Relaxed structures: Si

In pure Si, one Si atom in 32 was replaced by Al, P or In. All runs used one cell of 32 atoms, in which the atoms and the lattice relaxed.

Al substituting for Si in Si (Fd-3m), 1 in 32, relaxed in PBE (VASP):
{"group": "I-43m", "cell": {"a": 10.966}, "sites": [["Al", "2a", 0, 0, 0], ["Si", "6b", 0, 0, 0.5], ["Si", "8c", 0.1284, 0.1284, 0.8716], ["Si", "24g", 0.001, 0.251, 0.749], ["Si", "24g", 0.1241, 0.1241, 0.3746]]}

In substituting for Si in Si (Fd-3m), 1 in 32, relaxed in PBE (VASP):
{"group": "I-43m", "cell": {"a": 11.003}, "sites": [["In", "2a", 0, 0, 0], ["Si", "6b", 0, 0, 0.5], ["Si", "8c", 0.1338, 0.1338, 0.8662], ["Si", "24g", 0.0009, 0.2523, 0.7477], ["Si", "24g", 0.1234, 0.1234, 0.3747]]}
